Relaxed structures: MnFePtNi9

Biaxial strain was applied to MnFePtNi9 in the (0001) plane. Positive strain is tensile. The atoms and the rest of the lattice relaxed, so that the only stress is the imposed one.

MnFePtNi9 (P3m1), -0.8% biaxial strain in the (0001) plane, spin-polarized, relaxed in PBEsol (VASP):
{"group": "P3m1", "cell": {"a": 4.964, "c": 6.16}, "sites": [["Fe", "1c", "2/3", "1/3", 0.6619], ["Mn", "1a", 0, 0, 0.334], ["Ni", "3d", 0.1657, 0.3315, 0.6632], ["Ni", "3d", 0.3352, 0.1676, 0.9971], ["Ni", "3d", 0.5018, 0.0037, 0.3399], ["Pt", "1b", "1/3", "2/3", 0.0035]]}

MnFePtNi9 (P3m1), -1.6% biaxial strain in the (0001) plane, spin-polarized, relaxed in PBEsol (VASP):
{"group": "P3m1", "cell": {"a": 4.924, "c": 6.19}, "sites": [["Fe", "1c", "2/3", "1/3", 0.6619], ["Mn", "1a", 0, 0, 0.334], ["Ni", "3d", 0.1658, 0.3316, 0.6632], ["Ni", "3d", 0.335, 0.1675, 0.9971], ["Ni", "3d", 0.5017, 0.0034, 0.3399], ["Pt", "1b", "1/3", "2/3", 0.0036]]}

MnFePtNi9 (P3m1), -2.4% biaxial strain in the (0001) plane, spin-polarized, relaxed in PBEsol (VASP):
{"group": "P3m1", "cell": {"a": 4.884, "c": 6.22}, "sites": [["Fe", "1c", "2/3", "1/3", 0.6619], ["Mn", "1a", 0, 0, 0.3339], ["Ni", "3d", 0.1659, 0.3318, 0.6631], ["Ni", "3d", 0.3349, 0.1674, 0.997], ["Ni", "3d", 0.5016, 0.0031, 0.34], ["Pt", "1b", "1/3", "2/3", 0.0038]]}

MnFePtNi9 (P3m1), -2.4% biaxial strain in the (0001) plane, other dimensions held, spin-polarized, relaxed in PBEsol (VASP):
{"group": "P3m1", "cell": {"a": 4.884, "c": 6.13}, "sites": [["Fe", "1c", "2/3", "1/3", 0.6628], ["Mn", "1a", 0, 0, 0.3335], ["Ni", "3d", 0.1656, 0.3312, 0.6627], ["Ni", "3d", 0.3348, 0.1674, 0.9975], ["Ni", "3d", 0.5018, 0.0037, 0.34], ["Pt", "1b", "1/3", "2/3", 0.0033]]}
